Computed properties of VCr3Si4 (R3)

The starting structure is that of VFe3Si4 (R3), with Fe replaced by Cr.

How was it computed?
We optimised the atoms and lattice with plane-wave PBEsol in Quantum ESPRESSO, keeping the symmetry. We then ran r2SCAN (Quantum ESPRESSO) on the result. For comparison we relaxed it with the machine-learned potential PET-OMat-S and PW91 (GPAW).

Computing times, on virtual CPUs of a shared server
Method | k-points | One run
PBEsol (Quantum ESPRESSO) | 9×9×9 | 2.6 min on 4 CPUs
PW91 (GPAW) | 9×9×9 | not given
r2SCAN (Quantum ESPRESSO) | 9×9×9 | 10 min on 6 CPUs
PET-OMat-S | n/a | under 1 s on 1 CPU
One run is the wall time to compute the 8-atom cell from scratch, at fixed geometry with those k-points, plus any analysis of its bands, orbitals and charges, which differs between methods.

The density of states is a broadened average over interpolated bands, and can be 20% or more from the value at the Fermi level itself. The properties listed below are for a state with no moment on Cr. The k-mesh alone can make changes of about 3% in the density of states, so its trend here is hardly resolved.

Where are the atoms?
The crystal is trigonal (R3). Its primitive cell in POSCAR format:
VCr3Si4
1.0
-3.2307 1.8653 2.6641
0 -3.7305 2.6641
3.2307 1.8653 2.6641
Si V Cr
4 1 3
Direct
0.3429 0.3429 0.3429
0.6514 0.1538 0.8529
0.1538 0.8529 0.6514
0.8529 0.6514 0.1538
0.6403 0.6403 0.6403
0.3656 0.8574 0.1357
0.8574 0.1357 0.3656
0.1357 0.3656 0.8574

What does the calculation predict?
Formation energy (eV/atom): PBEsol gives −0.404, PET-OMat-S gives −0.323, PW91 gives −0.282
Volume per atom (Å³): PBEsol gives 12.04, PET-OMat-S gives 12.40, PW91 gives 12.47
Bulk modulus (GPa): PET-OMat-S gives 178
Density of states at E_F (states/eV per atom): PBEsol gives 0.91, r2SCAN gives 0.83, PW91 gives 0.95

It has no band gap in PBEsol, and the states at the Fermi level are mainly Cr d.

What is known of its stability?
At 0 K, PET-OMat-S finds no imaginary vibration in a supercell of 64 atoms.